Relaxed structures from a DFT study of Cr on B's site in BN (P63/mmc)

They can include metastable forms and reference structures, such as a clean host or a free molecule. Learned potentials proposed many of the starting structures, and made any amorphous part.

A periodic cell (B47CrN48, charge +3), relaxed in r2SCAN+rVV10:
96
Lattice="3.7508 -6.4965 6.5286 -7.5016 0 6.5286 -5.001 -8.662 0" pbc="T T T"
B -3.727 -9.462 1.643
N -2.496 -5.775 1.622
B -3.699 -5.003 1.642
B -1.23 -5.047 1.583
N -3.751 -3.594 1.583
N -1.251 -3.61 1.568
B -2.493 -2.892 1.567
B 0.007 -2.91 1.578
N -2.514 -1.452 1.567
N 0.001 -1.451 1.605
B -1.268 -0.792 1.611
B -2.422 -7.203 1.655
N -6.343 -7.989 1.773
N -3.662 -7.994 1.815
N -5.005 -5.673 1.808
Cr -5.011 -7.224 2.493
N -5.001 -7.218 4.53
B -6.292 -7.962 4.82
B -3.711 -7.963 4.818
B -5.002 -5.727 4.813
B -3.748 -12.273 4.916
N -5 -11.549 4.907
N -2.499 -11.549 4.933
B -7.509 -10.111 4.91
B -5.001 -10.116 4.889
B -2.492 -10.112 4.914
N -8.751 -9.384 4.915
N -6.25 -9.383 4.871
N -3.752 -9.383 4.875
N -1.25 -9.383 4.918
B -8.763 -7.944 4.91
B -1.24 -7.943 4.907
N -7.501 -7.217 4.871
N -2.501 -7.217 4.87
N 0.001 -7.219 4.917
B -7.512 -5.769 4.883
B -2.491 -5.769 4.886
B 0.003 -5.775 4.91
N -6.253 -5.052 4.86
N -3.75 -5.053 4.864
N -1.25 -5.052 4.902
N 1.25 -5.052 4.927
B -6.254 -3.597 4.899
B -3.751 -3.599 4.906
B -1.25 -3.609 4.909
N -5 -2.887 4.904
N -2.5 -2.887 4.915
B -5.005 -1.442 4.913
N -6.258 -12.269 8.133
N -3.762 -12.265 8.136
B -7.508 -11.551 8.142
B -5.029 -11.533 8.118
N -9.986 -10.124 8.141
N -7.499 -10.107 8.135
N -5.005 -10.1 8.117
N -2.513 -10.085 8.118
B -8.733 -9.394 8.142
B -6.253 -9.378 8.13
B -3.772 -9.361 8.121
B -1.258 -9.366 8.116
N -8.727 -7.945 8.138
N -6.245 -7.939 8.122
N -3.757 -7.93 8.123
N -1.256 -7.936 8.116
B -7.476 -7.212 8.13
B -5.003 -7.209 8.142
B -2.512 -7.211 8.134
B -0.018 -7.22 8.109
N -7.501 -5.774 8.122
N -5.005 -5.771 8.147
N -2.512 -5.776 8.145
N -0.027 -5.774 8.118
B -6.248 -5.056 8.139
B -1.281 -5.044 8.133
N -6.251 -3.613 8.13
B -4.994 -2.912 8.141
B -3.831 -13.692 8.15
B -2.561 -11.493 8.163
B -3.757 -5.054 8.155
N -3.75 -3.614 8.152
B -7.505 -14.437 11.449
B -6.253 -12.272 11.442
N -5.001 -11.549 11.433
B -7.498 -10.107 11.442
B -5.001 -10.103 11.434
N -6.251 -9.384 11.442
N -3.751 -9.383 11.441
B -6.248 -7.941 11.441
B -3.752 -7.939 11.442
B -5 -5.774 11.449
N -8.752 -13.715 11.459
N -6.252 -13.715 11.456
B -8.75 -12.275 11.452
N -7.5 -11.55 11.457
N -5 -7.217 11.455
N -2.5 -7.219 11.453

A periodic cell (B47CrN48, charge +1, atomic moments summing to 1.8 μB), relaxed in r2SCAN+rVV10:
96
Lattice="3.7508 -6.4965 6.5286 -7.5016 0 6.5286 -5.001 -8.662 0" pbc="T T T"
N -3.749 -3.594 1.542
B -2.5 -2.888 1.54
N -2.513 -1.454 1.536
B -1.245 -5.051 1.602
B -3.735 -5.02 1.645
N -1.25 -3.609 1.577
B 0.001 -2.893 1.601
N 0 -1.445 1.645
B -1.27 -0.753 1.636
B -3.727 -9.422 1.661
B -2.456 -7.22 1.664
N -2.5 -5.774 1.65
N -6.35 -7.992 1.785
N -3.653 -7.997 1.812
N -5.007 -5.664 1.798
Cr -5.009 -7.219 2.659
N -5 -7.219 4.745
B -3.749 -12.273 4.903
N -2.499 -11.551 4.907
N -5.001 -11.549 4.91
B -7.511 -10.11 4.912
B -5 -10.114 4.928
B -2.49 -10.114 4.914
N -8.753 -9.383 4.895
N -6.252 -9.386 4.93
N -3.748 -9.387 4.931
N -1.248 -9.385 4.891
B -6.285 -7.959 4.919
B -3.716 -7.96 4.916
B -8.764 -7.943 4.911
B -1.238 -7.945 4.901
N -7.504 -7.218 4.929
N -2.496 -7.218 4.924
N 0.002 -7.218 4.881
B -7.509 -5.77 4.923
B -2.493 -5.771 4.92
B 0.003 -5.775 4.891
B -5.001 -5.735 4.915
N -3.749 -5.05 4.926
N -1.251 -5.052 4.9
N 1.25 -5.052 4.893
N -6.252 -5.05 4.925
B -6.255 -3.597 4.904
B -3.752 -3.599 4.909
B -1.25 -3.609 4.904
N -5.001 -2.886 4.891
N -2.501 -2.887 4.903
B -5.006 -1.441 4.886
N -6.256 -12.27 8.127
B -7.503 -11.551 8.125
B -5.012 -11.544 8.142
N -9.986 -10.128 8.111
N -7.498 -10.108 8.121
N -5.005 -10.102 8.122
N -2.516 -10.081 8.093
B -8.742 -9.39 8.117
B -6.252 -9.383 8.119
B -3.764 -9.368 8.102
B -1.255 -9.374 8.081
N -8.726 -7.944 8.111
N -6.244 -7.939 8.104
N -3.757 -7.93 8.092
N -1.257 -7.936 8.077
B -7.486 -7.216 8.114
B -5.002 -7.212 8.117
B -2.505 -7.214 8.096
B -0.011 -7.219 8.078
N -7.502 -5.774 8.125
N -5.007 -5.772 8.116
N -2.512 -5.775 8.107
N -0.029 -5.775 8.092
B -6.254 -5.051 8.127
B -3.756 -5.055 8.121
B -1.271 -5.05 8.107
N -6.252 -3.611 8.128
N -3.748 -3.617 8.12
B -4.994 -2.903 8.117
B -3.799 -13.713 8.178
N -3.758 -12.267 8.186
B -2.526 -11.509 8.184
B -7.506 -14.436 11.42
N -8.752 -13.715 11.419
N -6.253 -13.715 11.43
B -8.75 -12.274 11.426
B -6.253 -12.271 11.425
N -7.5 -11.55 11.419
N -5 -11.55 11.43
B -7.497 -10.108 11.41
B -5.002 -10.104 11.414
N -6.249 -9.384 11.4
N -3.751 -9.382 11.415
B -6.248 -7.94 11.402
B -3.752 -7.937 11.407
N -5.001 -7.217 11.405
N -2.501 -7.217 11.411
B -5 -5.774 11.416

A periodic cell (B47CrN48, charge -1, atomic moments summing to 1.9 μB), relaxed in r2SCAN+rVV10:
96
Lattice="3.7508 -6.4965 6.5286 -7.5016 0 6.5286 -5.001 -8.662 0" pbc="T T T"
B -1.27 -0.728 1.393
N -3.751 -3.596 1.626
N -1.252 -3.61 1.6
B -2.506 -2.892 1.551
B -0.002 -2.878 1.589
N 0 -1.436 1.564
B -3.717 -9.397 1.705
B -1.263 -5.056 1.689
B -2.487 -7.24 1.847
N -2.505 -5.777 1.836
B -3.766 -5.035 1.848
N -3.642 -8.032 2.049
N -5.027 -5.632 2.07
Cr -5.284 -7.385 2.712
B -6.243 -7.937 4.634
N -8.749 -9.381 4.822
N -6.245 -9.403 4.842
B -8.75 -7.931 4.839
N -7.515 -7.202 4.826
B -3.748 -12.273 4.897
N -4.996 -11.555 4.919
N -2.499 -11.549 4.903
B -7.492 -10.105 4.854
B -5.005 -10.109 4.915
B -2.502 -10.105 4.929
N -1.25 -9.382 4.913
B -1.242 -7.939 4.926
N -4.97 -7.199 4.924
N 0.006 -7.217 4.877
B -7.51 -5.776 4.913
B 0.004 -5.774 4.885
N -1.243 -5.051 4.922
N 1.252 -5.053 4.861
B -6.25 -3.611 4.923
B -3.746 -3.604 4.941
B -1.247 -3.608 4.914
N -5 -2.885 4.909
N -2.497 -2.889 4.911
B -4.995 -1.44 4.862
N -3.748 -9.383 4.956
B -3.729 -7.937 4.973
N -2.484 -7.213 4.993
B -4.988 -5.757 4.98
B -2.491 -5.77 4.971
N -6.252 -5.051 4.966
N -3.737 -5.043 5.006
N -2.573 -14.474 7.783
B -3.769 -13.726 7.934
N 1.235 -7.959 7.956
B -0.004 -7.217 7.995
N -0.03 -5.773 7.974
N -6.246 -12.267 8.098
N -3.743 -12.274 8.117
B -4.988 -11.551 8.115
B -7.493 -11.548 8.111
N -9.976 -10.128 8.103
N -7.489 -10.107 8.12
N -4.997 -10.104 8.128
N -2.511 -10.07 8.113
B -8.738 -9.385 8.138
B -6.243 -9.381 8.121
B -3.755 -9.367 8.106
B -1.25 -9.373 8.118
N -6.242 -7.938 8.126
N -3.755 -7.926 8.11
N -1.255 -7.931 8.069
B -5.002 -7.208 8.125
B -2.502 -7.212 8.099
N -5.007 -5.766 8.138
N -2.508 -5.771 8.114
B -3.754 -5.052 8.128
B -1.261 -5.049 8.07
N -6.251 -3.605 8.14
N -3.741 -3.614 8.116
B -4.991 -2.896 8.109
N -8.728 -7.943 8.181
B -7.492 -7.217 8.151
N -7.504 -5.773 8.176
B -6.259 -5.045 8.15
B -2.495 -11.51 8.256
B -7.504 -14.435 11.396
N -8.753 -13.714 11.381
N -6.257 -13.712 11.403
B -8.753 -12.274 11.419
B -6.256 -12.271 11.424
N -7.505 -11.547 11.421
N -5.009 -11.543 11.444
B -7.504 -10.105 11.423
B -5.003 -10.104 11.424
N -6.253 -9.383 11.402
N -3.75 -9.383 11.417
B -6.247 -7.94 11.389
B -3.748 -7.94 11.39
N -4.998 -7.219 11.368
N -2.499 -7.218 11.384
B -4.999 -5.775 11.396

A periodic cell (B47CrN48, charge -1, atomic moments summing to 3.2 μB), relaxed in r2SCAN+rVV10:
96
Lattice="3.7508 -6.4965 6.5286 -7.5016 0 6.5286 -5.001 -8.662 0" pbc="T T T"
B -1.279 -0.718 1.44
B -2.502 -2.888 1.549
N -2.522 -1.462 1.484
B -1.254 -5.051 1.645
N -3.746 -3.589 1.569
N -1.245 -3.606 1.588
B 0.001 -2.873 1.587
N 0 -1.437 1.563
B -3.727 -9.383 1.651
B -2.481 -7.229 1.736
N -2.491 -5.769 1.727
B -3.755 -5.032 1.71
N -5 -5.655 1.846
N -3.646 -7.997 1.889
Cr -5.223 -7.326 2.748
B -3.746 -12.273 4.896
N -4.998 -11.554 4.919
N -2.497 -11.548 4.895
B -7.499 -10.107 4.924
B -5.002 -10.114 4.947
B -2.498 -10.108 4.912
N -8.752 -9.383 4.898
N -3.749 -9.385 4.948
N -1.249 -9.382 4.891
B -6.26 -7.951 4.853
B -8.755 -7.936 4.919
B -1.242 -7.94 4.903
N -7.511 -7.211 4.943
N -4.986 -7.211 4.946
N 0.005 -7.216 4.872
B -7.509 -5.773 4.944
B -2.492 -5.77 4.936
B 0.006 -5.772 4.881
N -6.251 -5.051 4.945
N -1.245 -5.051 4.905
N 1.253 -5.051 4.868
B -6.251 -3.606 4.905
B -3.748 -3.605 4.921
B -1.248 -3.609 4.911
N -5 -2.886 4.898
N -2.499 -2.889 4.919
B -5 -1.44 4.889
N -6.249 -9.401 4.959
B -3.726 -7.944 4.963
N -2.488 -7.213 4.954
B -4.992 -5.755 4.964
N -3.741 -5.046 4.961
N -2.595 -14.484 7.839
B -3.772 -13.738 7.972
B -0.01 -7.22 8.039
N -0.041 -5.779 8.025
N -6.252 -12.271 8.12
N -3.752 -12.274 8.106
B -4.992 -11.555 8.124
B -7.496 -11.55 8.129
N -9.98 -10.125 8.091
N -7.492 -10.109 8.131
N -5.001 -10.107 8.137
N -2.513 -10.076 8.081
B -8.742 -9.384 8.122
B -6.245 -9.385 8.134
B -3.757 -9.373 8.11
B -1.252 -9.378 8.091
N -8.72 -7.943 8.135
N -6.242 -7.941 8.135
N -3.756 -7.93 8.123
N -1.261 -7.936 8.084
B -7.489 -7.215 8.137
B -5.002 -7.213 8.14
B -2.504 -7.216 8.116
N -5.005 -5.772 8.144
N -2.515 -5.775 8.13
B -3.756 -5.053 8.141
B -1.266 -5.053 8.099
N -6.249 -3.607 8.139
N -3.744 -3.614 8.129
B -4.994 -2.893 8.114
B -2.492 -11.527 8.165
N -7.497 -5.771 8.157
B -6.254 -5.047 8.15
B -7.505 -14.432 11.422
N -8.751 -13.712 11.392
N -6.254 -13.713 11.437
B -8.75 -12.273 11.423
B -6.255 -12.271 11.438
N -7.501 -11.546 11.418
N -5.004 -11.545 11.449
B -7.5 -10.105 11.413
B -5.001 -10.104 11.419
N -6.25 -9.382 11.396
N -3.75 -9.382 11.412
B -6.247 -7.938 11.392
B -3.749 -7.937 11.402
N -4.998 -7.218 11.383
N -2.499 -7.215 11.405
B -4.997 -5.773 11.413

A periodic cell (B47CrN48, charge -3, atomic moments summing to 3.2 μB), relaxed in r2SCAN+rVV10:
96
Lattice="3.7508 -6.4965 6.5286 -7.5016 0 6.5286 -5.001 -8.662 0" pbc="T T T"
N 0.016 -1.455 1.471
B -1.262 -0.669 1.495
B -3.707 -9.407 1.552
B -2.5 -7.249 1.644
B -1.268 -5.053 1.641
N -3.747 -3.574 1.622
N -1.252 -3.607 1.629
B -0.001 -2.874 1.571
N -3.649 -8.024 1.702
N -2.506 -5.777 1.675
N -5.023 -5.647 1.682
B -3.777 -5.034 1.654
B -2.501 -2.862 1.66
N -2.509 -1.437 1.703
Cr -5.389 -7.437 2.359
B -6.304 -7.976 4.301
N -4.983 -7.212 4.543
B -3.744 -7.941 4.71
B -4.995 -5.777 4.7
B -5.016 -10.105 4.826
N -6.255 -9.405 4.785
N -3.746 -9.384 4.798
N -7.517 -7.211 4.783
N -2.49 -7.217 4.838
B -7.503 -5.791 4.82
B -2.49 -5.773 4.843
N -6.246 -5.052 4.777
N -3.743 -5.052 4.819
B -6.248 -3.611 4.849
N -4.998 -11.551 4.908
B -7.489 -10.103 4.857
B -2.499 -10.109 4.9
N -8.751 -9.38 4.876
N -1.243 -9.377 4.9
B -8.746 -7.923 4.878
B -1.234 -7.932 4.914
N -1.244 -5.053 4.912
B -3.747 -3.608 4.867
B -1.244 -3.608 4.906
N -4.997 -2.883 4.878
N -2.499 -2.894 4.906
B -4.999 -1.429 4.929
B -3.748 -12.283 5.03
N -2.495 -11.544 5.012
N 0.012 -7.213 5.017
B 0.024 -5.758 5.028
N 1.245 -5.039 5.152
B 2.498 -5.772 5.676
N -2.66 -14.525 7.293
B -3.717 -13.744 8.012
N -3.752 -12.248 7.986
B -4.983 -11.55 8.085
B -2.496 -11.498 8.066
N -9.961 -10.152 8.066
N -7.485 -10.116 8.121
N -5 -10.095 8.112
N -2.519 -10.047 8.066
B -8.735 -9.395 8.094
B -6.244 -9.383 8.117
B -3.76 -9.355 8.105
B -1.252 -9.363 8.146
N -8.719 -7.951 8.097
N -6.243 -7.938 8.133
B -7.493 -7.221 8.115
N -6.247 -3.616 8.139
B -4.986 -2.911 8.118
N -6.244 -12.271 8.16
B -7.487 -11.559 8.15
N -3.76 -7.917 8.159
N -1.259 -7.924 8.214
B -5.006 -7.207 8.16
B -2.502 -7.21 8.207
B 0.002 -7.207 8.233
N -7.505 -5.775 8.151
N -5.006 -5.77 8.168
N -2.504 -5.772 8.232
N -0.011 -5.771 8.236
B -6.26 -5.051 8.162
B -3.749 -5.06 8.198
B -1.239 -5.056 8.224
N -3.736 -3.625 8.164
N -4.996 -11.542 11.428
B -7.493 -10.102 11.449
B -4.992 -10.102 11.435
N -6.243 -9.379 11.444
N -3.742 -9.381 11.429
N -6.25 -13.703 11.497
B -6.247 -12.265 11.476
N -7.495 -11.541 11.48
B -7.511 -14.415 11.627
B -8.744 -12.284 11.615
B -6.221 -7.928 11.559
B -3.757 -7.928 11.566
N -2.495 -7.21 11.559
N -4.99 -7.228 11.683
N -8.733 -13.698 11.763

A periodic cell (B47CrN48, charge -2, atomic moments summing to 1.2 μB), relaxed in r2SCAN+rVV10:
96
Lattice="3.7508 -6.4965 6.5286 -7.5016 0 6.5286 -5.001 -8.662 0" pbc="T T T"
N -6.304 -7.966 1.52
B -2.513 -2.887 1.529
N -2.513 -1.455 1.457
B -1.266 -0.705 1.52
N -3.754 -3.598 1.564
N -1.26 -3.614 1.588
B -0.01 -2.878 1.603
N -0.002 -1.444 1.638
B -3.723 -9.383 1.745
B -1.275 -5.062 1.661
B -2.502 -7.248 1.839
N -2.516 -5.777 1.807
B -3.786 -5.034 1.841
N -3.639 -8.028 2.091
N -5.027 -5.622 2.125
Cr -5.19 -7.325 2.962
B -6.238 -7.933 4.804
N 0.005 -7.216 4.846
B -3.746 -12.276 4.91
N -4.995 -11.563 4.93
N -2.498 -11.554 4.903
B -7.489 -10.107 4.888
B -4.999 -10.118 4.947
B -2.51 -10.105 4.904
N -8.747 -9.38 4.857
N -6.245 -9.408 4.93
N -3.751 -9.402 4.948
N -1.252 -9.383 4.858
B -8.747 -7.929 4.898
B -3.762 -7.935 4.878
B -1.254 -7.934 4.858
N -7.518 -7.2 4.93
N -2.486 -7.212 4.894
B -5 -5.783 4.905
B -2.497 -5.775 4.898
B 0.005 -5.774 4.875
N -1.241 -5.054 4.894
N 1.257 -5.056 4.88
N -3.737 -5.043 4.917
B -6.253 -3.615 4.897
B -3.745 -3.615 4.881
B -1.246 -3.614 4.903
N -5 -2.885 4.866
N -2.494 -2.891 4.885
B -4.993 -1.443 4.859
B -7.511 -5.767 4.951
N -6.266 -5.041 4.961
N -4.984 -7.206 5.123
N -1.258 -7.931 8.03
B -0.003 -7.214 8.001
N -0.025 -5.77 8.01
B -3.748 -13.729 8.068
N -6.253 -12.271 8.092
B -7.499 -11.551 8.084
B -4.991 -11.551 8.13
N -9.987 -10.128 8.076
N -7.497 -10.111 8.087
N -5.005 -10.101 8.113
N -2.513 -10.074 8.08
B -8.748 -9.387 8.097
B -6.251 -9.383 8.091
B -3.756 -9.371 8.076
B -1.253 -9.375 8.069
N -8.739 -7.946 8.126
N -6.25 -7.939 8.095
N -3.758 -7.929 8.084
B -7.504 -7.223 8.108
B -5.006 -7.214 8.087
B -2.506 -7.215 8.059
N -7.51 -5.777 8.144
N -5.012 -5.771 8.117
N -2.514 -5.772 8.079
B -6.265 -5.05 8.124
B -3.76 -5.055 8.092
B -1.261 -5.053 8.061
N -6.257 -3.61 8.13
N -3.75 -3.616 8.084
B -5 -2.894 8.085
N -3.752 -12.266 8.194
B -2.488 -11.514 8.296
B -7.501 -14.435 11.415
N -8.749 -13.714 11.407
N -6.256 -13.709 11.428
B -8.754 -12.273 11.426
B -6.257 -12.266 11.439
N -7.507 -11.545 11.416
B -7.508 -10.101 11.398
B -5.005 -10.1 11.418
N -6.254 -9.379 11.383
N -3.754 -9.378 11.405
B -6.25 -7.936 11.379
B -3.747 -7.938 11.392
N -4.998 -7.217 11.381
N -2.497 -7.217 11.39
B -4.996 -5.774 11.416
N -5.013 -11.538 11.456

A periodic cell (B47CrN48, charge -2, atomic moments summing to 2.5 μB), relaxed in r2SCAN+rVV10:
96
Lattice="3.7508 -6.4965 6.5286 -7.5016 0 6.5286 -5.001 -8.662 0" pbc="T T T"
B -1.282 -0.702 1.341
N -2.52 -1.457 1.477
N -0.002 -1.432 1.483
B -3.714 -9.376 1.563
N -3.753 -3.599 1.62
N -1.254 -3.606 1.595
B -2.512 -2.885 1.564
B -0.008 -2.868 1.563
B -2.488 -7.243 1.712
B -1.265 -5.054 1.662
N -3.648 -8.003 1.772
N -2.503 -5.774 1.766
B -3.78 -5.048 1.811
N -5.027 -5.654 2.038
Cr -5.275 -7.436 2.676
B -6.282 -7.923 4.525
B -3.747 -12.272 4.902
N -4.996 -11.553 4.918
N -2.497 -11.547 4.897
B -7.486 -10.103 4.892
B -5.015 -10.103 4.899
B -2.503 -10.103 4.896
N -8.749 -9.382 4.881
N -6.251 -9.402 4.856
N -3.747 -9.383 4.892
N -1.247 -9.382 4.891
B -8.749 -7.926 4.944
B -3.74 -7.931 4.903
B -1.241 -7.938 4.9
N -4.979 -7.204 4.869
N -2.483 -7.213 4.94
N 0.009 -7.215 4.877
B -4.992 -5.768 4.939
B -2.491 -5.772 4.942
B 0.01 -5.771 4.888
N -1.24 -5.053 4.92
N 1.256 -5.051 4.867
B -6.247 -3.616 4.923
B -3.744 -3.608 4.938
B -1.244 -3.609 4.921
N -4.998 -2.887 4.908
N -2.495 -2.893 4.929
B -4.991 -1.438 4.892
N -7.528 -7.205 4.963
B -7.511 -5.788 4.979
N -6.252 -5.052 4.967
N -3.737 -5.047 4.977
N -2.582 -14.469 7.652
B -3.738 -13.743 8.028
N -9.974 -10.134 8.047
N -3.748 -12.264 8.123
B -7.49 -11.551 8.136
B -4.985 -11.553 8.139
N -7.489 -10.109 8.118
N -4.997 -10.1 8.135
N -2.513 -10.074 8.108
B -8.739 -9.385 8.094
B -6.243 -9.382 8.117
B -3.754 -9.368 8.109
B -1.253 -9.377 8.129
N -8.715 -7.943 8.123
N -6.239 -7.937 8.123
N -3.756 -7.925 8.122
N -1.259 -7.934 8.124
B -7.487 -7.217 8.119
B -5.002 -7.209 8.127
B -2.502 -7.213 8.143
B -0.006 -7.214 8.092
N -5.007 -5.767 8.142
B -6.26 -5.043 8.144
N -6.254 -3.602 8.127
N -3.741 -3.616 8.136
B -4.991 -2.896 8.095
N -6.248 -12.272 8.159
N -7.502 -5.77 8.159
N -2.509 -5.772 8.173
N -0.022 -5.777 8.152
B -3.753 -5.053 8.154
B -1.251 -5.056 8.177
B -2.492 -11.523 8.251
B -7.503 -14.432 11.449
N -8.749 -13.711 11.402
B -8.751 -12.272 11.437
B -7.5 -10.103 11.431
B -4.999 -10.106 11.447
N -6.248 -9.381 11.412
N -3.747 -9.384 11.424
B -6.243 -7.937 11.397
B -3.745 -7.939 11.407
N -4.995 -7.22 11.38
N -2.497 -7.217 11.416
B -4.994 -5.772 11.441
N -6.261 -13.708 11.488
B -6.254 -12.269 11.487
N -7.504 -11.543 11.45
N -5.007 -11.541 11.504

A periodic cell (B47CrN48, charge -2, atomic moments summing to 3.7 μB), relaxed in r2SCAN+rVV10:
96
Lattice="3.7508 -6.4965 6.5286 -7.5016 0 6.5286 -5.001 -8.662 0" pbc="T T T"
B -1.266 -0.694 1.445
N 0.006 -1.451 1.494
B -3.72 -9.382 1.575
B -1.268 -5.057 1.643
N -3.747 -3.585 1.57
N -1.252 -3.61 1.596
B -2.506 -2.879 1.579
B -0.004 -2.875 1.56
N -2.512 -1.451 1.562
B -2.502 -7.247 1.682
N -2.503 -5.774 1.714
B -3.782 -5.04 1.712
N -3.656 -8.009 1.759
N -5.019 -5.649 1.863
Cr -5.236 -7.385 2.786
B -6.266 -7.947 4.819
B -3.745 -12.273 4.909
N -4.996 -11.554 4.923
N -2.496 -11.55 4.906
B -7.497 -10.108 4.941
B -2.5 -10.107 4.913
N -8.75 -9.382 4.917
N -3.747 -9.393 4.944
N -1.247 -9.38 4.882
B -3.741 -7.945 4.9
B -1.243 -7.936 4.88
N -2.488 -7.215 4.899
N 0.008 -7.215 4.874
B -4.999 -5.764 4.917
B -2.494 -5.774 4.896
B 0.008 -5.771 4.883
N -1.243 -5.052 4.895
N 1.255 -5.051 4.88
N -6.255 -5.046 4.95
N -3.741 -5.047 4.917
B -6.251 -3.609 4.905
B -3.747 -3.609 4.901
B -1.245 -3.61 4.909
N -4.998 -2.885 4.89
N -2.497 -2.892 4.917
B -4.997 -1.439 4.899
B -5.002 -10.111 4.954
N -6.252 -9.404 4.982
B -8.754 -7.932 4.952
N -7.519 -7.208 4.983
N -4.99 -7.211 4.954
B -7.507 -5.773 4.958
N -2.579 -14.47 7.763
B -3.742 -13.733 8.003
N -6.252 -12.272 8.141
N -3.755 -12.258 8.079
B -7.495 -11.554 8.135
B -4.988 -11.552 8.116
N -9.974 -10.14 8.052
N -7.491 -10.113 8.127
N -5 -10.099 8.128
N -2.517 -10.064 8.055
B -8.742 -9.39 8.095
B -6.245 -9.385 8.128
B -3.755 -9.365 8.094
B -1.252 -9.373 8.093
N -8.72 -7.948 8.105
N -6.242 -7.94 8.135
N -3.758 -7.923 8.128
N -1.257 -7.929 8.121
B -7.494 -7.222 8.125
B -5.004 -7.211 8.14
B -2.502 -7.214 8.139
B 0 -7.211 8.111
N -5.007 -5.771 8.148
N -0.026 -5.77 8.122
B -6.261 -5.049 8.144
N -6.25 -3.613 8.121
N -3.743 -3.621 8.134
B -4.992 -2.901 8.096
B -2.484 -11.519 8.159
N -7.503 -5.776 8.154
N -2.511 -5.774 8.164
B -3.754 -5.057 8.154
B -1.256 -5.054 8.152
B -7.503 -14.43 11.449
N -8.747 -13.71 11.413
B -8.749 -12.272 11.442
N -7.501 -11.543 11.433
B -7.5 -10.102 11.421
B -4.999 -10.101 11.428
N -6.248 -9.379 11.406
N -3.749 -9.38 11.416
B -6.243 -7.935 11.404
B -3.746 -7.935 11.418
N -4.995 -7.216 11.4
N -2.497 -7.214 11.421
N -6.255 -13.707 11.461
B -6.253 -12.267 11.457
N -5.004 -11.542 11.46
B -4.993 -5.77 11.453

A periodic cell (B47CrN48, atomic moments summing to 2.6 μB), relaxed in r2SCAN+rVV10:
96
Lattice="3.7508 -6.4965 6.5286 -7.5016 0 6.5286 -5.001 -8.662 0" pbc="T T T"
N -3.751 -3.587 1.504
B -2.501 -2.889 1.507
N -2.521 -1.458 1.478
B -3.723 -9.409 1.626
B -2.468 -7.228 1.647
N -2.497 -5.773 1.649
B -1.252 -5.052 1.604
B -3.748 -5.024 1.634
N -1.249 -3.61 1.565
B 0 -2.886 1.591
N 0 -1.448 1.616
B -1.274 -0.741 1.576
N -6.362 -8 1.691
N -3.64 -8.007 1.773
N -5.007 -5.643 1.791
Cr -5.033 -7.242 2.718
B -3.747 -12.273 4.892
N -5 -11.55 4.91
N -2.499 -11.55 4.89
B -7.507 -10.108 4.916
B -2.494 -10.111 4.913
N -8.751 -9.383 4.893
N -1.25 -9.384 4.88
B -8.76 -7.941 4.918
B -1.243 -7.942 4.897
N 0.001 -7.218 4.861
B -2.494 -5.77 4.947
B 0.003 -5.774 4.877
N -1.249 -5.052 4.898
N 1.251 -5.052 4.871
B -6.254 -3.602 4.913
B -3.751 -3.603 4.916
B -1.249 -3.609 4.901
N -5.001 -2.887 4.892
N -2.5 -2.887 4.899
B -5.003 -1.442 4.878
B -5 -10.113 4.956
N -6.251 -9.385 4.971
N -3.75 -9.386 4.97
B -6.274 -7.952 5.026
B -3.726 -7.953 5.01
N -7.503 -7.216 4.974
N -5 -7.216 4.979
N -2.497 -7.216 4.961
B -7.509 -5.769 4.959
B -5.001 -5.747 5.017
N -6.253 -5.05 4.978
N -3.748 -5.05 4.973
B -0.012 -7.219 8.033
N -0.037 -5.777 8.044
B -3.789 -13.722 8.128
N -6.255 -12.271 8.125
B -7.499 -11.551 8.125
B -5.004 -11.548 8.143
N -9.978 -10.132 8.075
N -7.493 -10.11 8.12
N -5.004 -10.103 8.134
N -2.517 -10.074 8.069
B -8.74 -9.39 8.098
B -6.249 -9.384 8.133
B -3.762 -9.369 8.106
B -1.256 -9.373 8.052
N -8.719 -7.947 8.09
N -6.244 -7.941 8.127
N -3.758 -7.929 8.113
N -1.264 -7.933 8.052
B -7.488 -7.216 8.121
B -5.003 -7.212 8.141
B -2.507 -7.213 8.098
N -7.499 -5.773 8.137
N -5.005 -5.773 8.139
N -2.515 -5.773 8.111
B -6.254 -5.05 8.141
B -3.756 -5.052 8.134
B -1.269 -5.051 8.093
N -6.251 -3.612 8.13
N -3.746 -3.615 8.123
B -4.995 -2.901 8.108
N -3.76 -12.266 8.175
B -2.512 -11.514 8.17
B -7.505 -14.436 11.406
N -8.752 -13.715 11.391
N -6.252 -13.715 11.42
B -8.75 -12.275 11.409
B -6.254 -12.272 11.419
N -7.501 -11.549 11.4
N -5.002 -11.549 11.435
B -7.5 -10.107 11.395
B -5.002 -10.104 11.406
N -6.25 -9.384 11.38
N -3.75 -9.383 11.405
B -6.249 -7.94 11.382
B -3.751 -7.938 11.392
N -5.001 -7.218 11.38
N -2.5 -7.218 11.394
B -4.999 -5.774 11.397
